Relaxed structures: La4AgHgCu2Sb8

A uniaxial stress strained La4AgHgCu2Sb8 along [001]. Positive strain is tensile. The atoms and the rest of the lattice relaxed, so that the only stress is the imposed one.

La4AgHgCu2Sb8 (I-42m), -1% uniaxial strain along [001], relaxed in PBE (VASP):
{"group": "I-42m", "cell": {"a": 6.309, "c": 21.112}, "sites": [["Ag", "2b", 0, 0, 0.5], ["Cu", "4c", 0, 0.5, 0], ["Hg", "2a", 0, 0, 0], ["La", "8i", 0.2474, 0.2474, 0.8705], ["Sb", "4d", 0, 0.5, 0.25], ["Sb", "4e", 0, 0, 0.2508], ["Sb", "8i", 0.2458, 0.2458, 0.5837]]}

La4AgHgCu2Sb8 (I-42m), -2% uniaxial strain along [001], relaxed in PBE (VASP):
{"group": "I-42m", "cell": {"a": 6.326, "c": 20.899}, "sites": [["Ag", "2b", 0, 0, 0.5], ["Cu", "4c", 0, 0.5, 0], ["Hg", "2a", 0, 0, 0], ["La", "8i", 0.2475, 0.2475, 0.8711], ["Sb", "4d", 0, 0.5, 0.25], ["Sb", "4e", 0, 0, 0.2508], ["Sb", "8i", 0.2458, 0.2458, 0.5841]]}

La4AgHgCu2Sb8 (I-42m), -3% uniaxial strain along [001], relaxed in PBE (VASP):
{"group": "I-42m", "cell": {"a": 6.345, "c": 20.686}, "sites": [["Ag", "2b", 0, 0, 0.5], ["Cu", "4c", 0, 0.5, 0], ["Hg", "2a", 0, 0, 0], ["La", "8i", 0.2475, 0.2475, 0.8716], ["Sb", "4d", 0, 0.5, 0.25], ["Sb", "4e", 0, 0, 0.2509], ["Sb", "8i", 0.2458, 0.2458, 0.5844]]}

La4AgHgCu2Sb8 (I-42m), -3% uniaxial strain along [001], other dimensions held, relaxed in PBE (VASP):
{"group": "I-42m", "cell": {"a": 6.293, "c": 20.686}, "sites": [["Ag", "2b", 0, 0, 0.5], ["Cu", "4c", 0, 0.5, 0], ["Hg", "2a", 0, 0, 0], ["La", "8i", 0.2476, 0.2476, 0.8713], ["Sb", "4d", 0, 0.5, 0.25], ["Sb", "4e", 0, 0, 0.2508], ["Sb", "8i", 0.2457, 0.2457, 0.5848]]}
